Relaxed structures: Ti3Ag

One point defect at a time was put into Ti3Ag: Ti interstitial; N interstitial. The perfect cell has 24 atoms. Its lattice was held, and the atoms relaxed.

Ti3Ag (P63/mmc), relaxed in PBEsol (VASP):
{"group": "P6_3/mmc", "cell": {"a": 5.637, "c": 4.8}, "sites": [["Ag", "2d", "1/3", "2/3", 0.75], ["Ti", "6h", 0.1675, 0.3351, 0.25]]}

A neutral Ti interstitial in Ti3Ag (P63/mmc), 24-atom cell, relaxed in PBEsol (VASP):
25
Lattice="-2.8187 4.8822 4.8002 2.8187 4.8822 -4.8002 -5.6374 0 -4.8002" pbc="T T T"
Ti -1.171 5.943 -6.391
Ti -2.681 3.054 -6.012
Ag -3.856 5.366 -5.646
Ti -5.315 3.038 -5.279
Ti 0.869 5.89 -4.966
Ti -5.799 6.565 -4.357
Ag -1.217 4.241 -4.216
Ti -2.272 6.64 -3.775
Ti -5.686 1.286 -3.3
Ag -4.152 8.528 -3.27
Ti -3.771 3.464 -3.206
Ti 1.127 3.712 -3.145
Ag -1.501 2.291 -2.366
Ti 0.085 6.861 -2.449
Ti -7.232 6.055 -2.07
Ag -4.32 5.711 -1.99
Ti -1.515 4.993 -1.585
Ti -5.927 3.306 -1.15
Ti -2.141 7.813 -1.111
Ti 0.099 9.09 -0.677
Ti -3.429 3.438 -0.394
Ti -6.038 5.9 0.308
Ti -3.145 6.178 0.342
Ag -1.358 3.991 1.21
Ti -4.351 4.398 1.891

A neutral N interstitial in Ti3Ag (P63/mmc), 24-atom cell, relaxed in PBEsol (VASP):
{"group": "R-3", "cell": {"a": 9.764, "c": 14.4}, "sites": [["Ag", "18f", 0.0003, 0.3311, 0.0839], ["N", "3a", 0, 0, 0], ["Ti", "18f", 0.0001, 0.8322, 0.0859], ["Ti", "18f", 0.0006, 0.1663, 0.2528], ["Ti", "18f", 0.0031, 0.8339, 0.417]]}
